Relaxed structures: ScGa3Al3N7

The amount of C in ScGa3Al3N7 was varied, by putting it in place of one N atom (site 4 of 7) in cells of 56 and 14 atoms. In each cell the atoms and the lattice relaxed.

ScGa3Al3N7 (R3m), relaxed in PBEsol (our DFT code):
{"group": "R3m", "cell": {"a": 2.965, "c": 50.657}, "sites": [["Al", "3a", 0, 0, 0.3566], ["Al", "3a", 0, 0, 0.4989], ["Al", "3a", 0, 0, 0.6441], ["Ga", "3a", 0, 0, 0.0703], ["Ga", "3a", 0, 0, 0.7852], ["Ga", "3a", 0, 0, 0.9304], ["N", "3a", 0, 0, 0.0005], ["N", "3a", 0, 0, 0.143], ["N", "3a", 0, 0, 0.2883], ["N", "3a", 0, 0, 0.4278], ["N", "3a", 0, 0, 0.5735], ["N", "3a", 0, 0, 0.7125], ["N", "3a", 0, 0, 0.8546], ["Sc", "3a", 0, 0, 0.2142]]}

ScGa3Al3N7 (R3m), relaxed in SOGGA (VASP):
{"group": "R3m", "cell": {"a": 2.961, "c": 50.588}, "sites": [["Al", "3a", 0, 0, 0.3567], ["Al", "3a", 0, 0, 0.4988], ["Al", "3a", 0, 0, 0.6442], ["Ga", "3a", 0, 0, 0.0703], ["Ga", "3a", 0, 0, 0.7851], ["Ga", "3a", 0, 0, 0.9304], ["N", "3a", 0, 0, 0.0005], ["N", "3a", 0, 0, 0.143], ["N", "3a", 0, 0, 0.2884], ["N", "3a", 0, 0, 0.4278], ["N", "3a", 0, 0, 0.5736], ["N", "3a", 0, 0, 0.7126], ["N", "3a", 0, 0, 0.8545], ["Sc", "3a", 0, 0, 0.2142]]}

ScGa3Al3N7 (R3m), relaxed in r2SCAN+D3(BJ) (our DFT code):
{"group": "R3m", "cell": {"a": 2.953, "c": 50.51}, "sites": [["Al", "3a", 0, 0, 0.3567], ["Al", "3a", 0, 0, 0.4987], ["Al", "3a", 0, 0, 0.6443], ["Ga", "3a", 0, 0, 0.0702], ["Ga", "3a", 0, 0, 0.7851], ["Ga", "3a", 0, 0, 0.9306], ["N", "3a", 0, 0, 0.0005], ["N", "3a", 0, 0, 0.1428], ["N", "3a", 0, 0, 0.2885], ["N", "3a", 0, 0, 0.4277], ["N", "3a", 0, 0, 0.5738], ["N", "3a", 0, 0, 0.7126], ["N", "3a", 0, 0, 0.8543], ["Sc", "3a", 0, 0, 0.2142]]}

C substituting for N (site 4 of 7) in ScGa3Al3N7 (R3m), 3.57% C, relaxed in r2SCAN (our DFT code):
{"group": "R3m", "cell": {"a": 5.93, "c": 50.905}, "sites": [["Al", "3a", 0, 0, 0.3556], ["Al", "3a", 0, 0, 0.5014], ["Al", "3a", 0, 0, 0.6433], ["Al", "9b", 0.0001, 0.5001, 0.6433], ["Al", "9b", 0.0017, 0.5009, 0.5016], ["Al", "9b", 0.1669, 0.3338, 0.6888], ["C", "3a", 0, 0, 0.1453], ["Ga", "3a", 0, 0, 0.0692], ["Ga", "3a", 0, 0, 0.2152], ["Ga", "3a", 0, 0, 0.9299], ["Ga", "9b", 0.0007, 0.5003, 0.2153], ["Ga", "9b", 0.1668, 0.3336, 0.2633], ["Ga", "9b", 0.1673, 0.3346, 0.4023], ["N", "3a", 0, 0, 0.2874], ["N", "3a", 0, 0, 0.4257], ["N", "3a", 0, 0, 0.5729], ["N", "3a", 0, 0, 0.7111], ["N", "3a", 0, 0, 0.8573], ["N", "3a", 0, 0, 0.9994], ["N", "9b", 0.0002, 0.5001, 0.9994], ["N", "9b", 0.0003, 0.5001, 0.7113], ["N", "9b", 0.0003, 0.5001, 0.5725], ["N", "9b", 0.0006, 0.5003, 0.1458], ["N", "9b", 0.0021, 0.5011, 0.4258], ["N", "9b", 0.1668, 0.3337, 0.6209], ["N", "9b", 0.168, 0.336, 0.1911], ["Sc", "3a", 0, 0, 0.786], ["Sc", "9b", 0.1669, 0.3337, 0.1187]]}

C substituting for N (site 4 of 7) in ScGa3Al3N7 (R3m), 3.57% C, relaxed in PBEsol (our DFT code):
{"group": "R3m", "cell": {"a": 5.931, "c": 50.87}, "sites": [["Al", "3a", 0, 0, 0.3557], ["Al", "3a", 0, 0, 0.5011], ["Al", "3a", 0, 0, 0.6433], ["Al", "9b", 0.0001, 0.5001, 0.6433], ["Al", "9b", 0.0017, 0.5008, 0.5014], ["Al", "9b", 0.1669, 0.3338, 0.689], ["C", "3a", 0, 0, 0.1451], ["Ga", "3a", 0, 0, 0.0695], ["Ga", "3a", 0, 0, 0.2151], ["Ga", "3a", 0, 0, 0.9299], ["Ga", "9b", 0.0006, 0.5003, 0.2152], ["Ga", "9b", 0.1668, 0.3336, 0.2632], ["Ga", "9b", 0.1673, 0.3345, 0.4025], ["N", "3a", 0, 0, 0.2874], ["N", "3a", 0, 0, 0.4259], ["N", "3a", 0, 0, 0.5729], ["N", "3a", 0, 0, 0.7112], ["N", "3a", 0, 0, 0.8571], ["N", "3a", 0, 0, 0.9995], ["N", "9b", 0.0002, 0.5001, 0.9994], ["N", "9b", 0.0003, 0.5001, 0.5724], ["N", "9b", 0.0003, 0.5002, 0.7114], ["N", "9b", 0.0005, 0.5002, 0.1456], ["N", "9b", 0.0022, 0.5011, 0.4261], ["N", "9b", 0.1669, 0.3337, 0.6209], ["N", "9b", 0.1681, 0.3362, 0.191], ["Sc", "3a", 0, 0, 0.7859], ["Sc", "9b", 0.1669, 0.3338, 0.1187]]}

C substituting for N (site 4 of 7) in ScGa3Al3N7 (R3m), 3.57% C, relaxed in SOGGA (VASP):
{"group": "R3m", "cell": {"a": 5.923, "c": 50.801}, "sites": [["Al", "3a", 0, 0, 0.3556], ["Al", "3a", 0, 0, 0.5012], ["Al", "3a", 0, 0, 0.6433], ["Al", "9b", 0.0001, 0.5001, 0.6433], ["Al", "9b", 0.0017, 0.5009, 0.5015], ["Al", "9b", 0.1669, 0.3338, 0.6889], ["C", "3a", 0, 0, 0.1451], ["Ga", "3a", 0, 0, 0.0695], ["Ga", "3a", 0, 0, 0.2151], ["Ga", "3a", 0, 0, 0.9299], ["Ga", "9b", 0.0006, 0.5003, 0.2152], ["Ga", "9b", 0.1668, 0.3336, 0.2632], ["Ga", "9b", 0.1673, 0.3345, 0.4025], ["N", "3a", 0, 0, 0.2874], ["N", "3a", 0, 0, 0.4258], ["N", "3a", 0, 0, 0.5729], ["N", "3a", 0, 0, 0.7112], ["N", "3a", 0, 0, 0.8572], ["N", "3a", 0, 0, 0.9994], ["N", "9b", 0.0002, 0.5001, 0.9994], ["N", "9b", 0.0003, 0.5001, 0.5724], ["N", "9b", 0.0003, 0.5002, 0.7114], ["N", "9b", 0.0005, 0.5003, 0.1457], ["N", "9b", 0.0022, 0.5011, 0.426], ["N", "9b", 0.1669, 0.3337, 0.6209], ["N", "9b", 0.1681, 0.3361, 0.191], ["Sc", "3a", 0, 0, 0.786], ["Sc", "9b", 0.1669, 0.3338, 0.1187]]}

C substituting for N (site 4 of 7) in ScGa3Al3N7 (R3m), 3.57% C, relaxed in r2SCAN+D3(BJ) (our DFT code):
{"group": "R3m", "cell": {"a": 5.908, "c": 50.718}, "sites": [["Al", "3a", 0, 0, 0.3567], ["Al", "3a", 0, 0, 0.4986], ["Al", "3a", 0, 0, 0.6445], ["Al", "9b", 0.0004, 0.5002, 0.6445], ["Al", "9b", 0.1667, 0.3335, 0.69], ["Al", "9b", 0.1676, 0.3351, 0.8317], ["C", "3a", 0, 0, 0.8547], ["Ga", "3a", 0, 0, 0.0701], ["Ga", "3a", 0, 0, 0.7848], ["Ga", "3a", 0, 0, 0.9308], ["Ga", "9b", 0.0002, 0.5001, 0.0701], ["Ga", "9b", 0.0012, 0.5006, 0.931], ["Ga", "9b", 0.167, 0.334, 0.118], ["N", "3a", 0, 0, 0.0006], ["N", "3a", 0, 0, 0.1427], ["N", "3a", 0, 0, 0.2889], ["N", "3a", 0, 0, 0.4271], ["N", "3a", 0, 0, 0.5744], ["N", "3a", 0, 0, 0.7126], ["N", "9b", 0.0004, 0.5002, 0.7124], ["N", "9b", 0.0027, 0.5013, 0.1422], ["N", "9b", 0.1668, 0.3336, 0.334], ["N", "9b", 0.1668, 0.3336, 0.6221], ["N", "9b", 0.1668, 0.3336, 0.7608], ["N", "9b", 0.167, 0.3339, 0.1875], ["N", "9b", 0.1677, 0.3355, 0.9075], ["Sc", "3a", 0, 0, 0.214], ["Sc", "9b", 0.0004, 0.5002, 0.2146]]}

C substituting for N (site 4 of 7) in ScGa3Al3N7 (R3m), 14.3% C, relaxed in r2SCAN (our DFT code):
14
Lattice="1.482 2.5668 0 -1.482 2.5668 0 0 -1.7112 17.2232" pbc="T T T"
N 0 0 0.048
Al 0 1.711 1.209
N 0 3.422 2.347
Ga 0 0 3.586
N 0 1.711 4.805
Ga 0 3.422 6.028
N 0 0 7.263
Al 0 1.711 8.425
C 0 3.422 9.693
Sc 0 0 11.201
N 0 1.711 12.532
Ga 0 3.422 13.729
N 0 0 14.971
Al 0 1.711 16.113

C substituting for N (site 4 of 7) in ScGa3Al3N7 (R3m), 14.3% C, relaxed in PBEsol (our DFT code):
14
Lattice="1.4818 2.5665 0 -1.4818 2.5665 0 0 -1.711 17.2115" pbc="T T T"
N 0 0 0.044
Al 0 1.711 1.206
N 0 3.422 2.344
Ga 0 0 3.586
N 0 1.711 4.805
Ga 0 3.422 6.031
N 0 0 7.268
Al 0 1.711 8.433
C 0 3.422 9.699
Sc 0 0 11.192
N 0 1.711 12.511
Ga 0 3.422 13.708
N 0 0 14.953
Al 0 1.711 16.096

C substituting for N (site 4 of 7) in ScGa3Al3N7 (R3m), 14.3% C, relaxed in SOGGA (VASP):
14
Lattice="1.4795 2.5626 0 -1.4795 2.5626 0 0 -1.7084 17.1914" pbc="T T T"
N 0 0 0.045
Al 0 1.708 1.205
N 0 3.417 2.343
Ga 0 0 3.58
N 0 1.708 4.798
Ga 0 3.417 6.021
N 0 0 7.256
Al 0 1.708 8.419
C 0 3.417 9.685
Sc 0 0 11.178
N 0 1.708 12.501
Ga 0 3.417 13.695
N 0 0 14.938
Al 0 1.708 16.079

C substituting for N (site 4 of 7) in ScGa3Al3N7 (R3m), 14.3% C, relaxed in r2SCAN+D3(BJ) (our DFT code):
14
Lattice="1.4764 2.5573 0 -1.4764 2.5573 0 0 -1.7048 17.1611" pbc="T T T"
N 0 0 0.048
Al 0 1.705 1.204
N 0 3.41 2.339
Ga 0 0 3.572
N 0 1.705 4.787
Ga 0 3.41 6.006
N 0 0 7.238
Al 0 1.705 8.394
C 0 3.41 9.658
Sc 0 0 11.159
N 0 1.705 12.488
Ga 0 3.41 13.68
N 0 0 14.918
Al 0 1.705 16.055
